Relaxed structures: Zn5S4Se

The amount of Cl in Zn5S4Se was varied, by putting it in place of one S atom (site 2 of 4) in cells of 40 and 10 atoms. In each cell the atoms and the lattice relaxed.

Cl substituting for S (site 2 of 4) in Zn5S4Se (R3m), 6.25% Cl, relaxed in PBEsol (VASP):
{"group": "R3m", "cell": {"a": 7.715, "c": 46.953}, "sites": [["Cl", "3a", 0, 0, 0.5838], ["S", "3a", 0, 0, 0.1845], ["S", "3a", 0, 0, 0.7146], ["S", "3a", 0, 0, 0.9827], ["S", "9b", 0.0001, 0.5001, 0.7148], ["S", "9b", 0.0027, 0.5014, 0.9826], ["S", "9b", 0.167, 0.334, 0.5178], ["S", "9b", 0.1684, 0.3369, 0.9176], ["Se", "3a", 0, 0, 0.4502], ["Se", "9b", 0.0001, 0.5, 0.45], ["Zn", "3a", 0, 0, 0.0327], ["Zn", "3a", 0, 0, 0.2339], ["Zn", "3a", 0, 0, 0.5022], ["Zn", "3a", 0, 0, 0.6385], ["Zn", "3a", 0, 0, 0.764], ["Zn", "9b", 0.001, 0.5005, 0.0327], ["Zn", "9b", 0.0018, 0.5009, 0.6342], ["Zn", "9b", 0.1668, 0.3335, 0.0974], ["Zn", "9b", 0.1672, 0.3344, 0.8352], ["Zn", "9b", 0.1818, 0.3635, 0.5664]]}

Cl substituting for S (site 2 of 4) in Zn5S4Se (R3m), 25% Cl, spin-polarized, relaxed in PBEsol (VASP):
10
Lattice="-1.9184 3.3228 0 1.9184 3.3228 0 0 2.2152 -16.5566" pbc="T T T"
Zn 0 2.215 -16.409
Se 0 2.215 -13.953
Zn 0 6.646 -13.05
S 0 6.646 -10.721
Zn 0 4.43 -9.989
S 0 4.43 -7.639
Zn 0 6.646 -6.944
Cl 0 6.646 -4.603
Zn 0 2.215 -3.025
S 0 2.215 -0.589
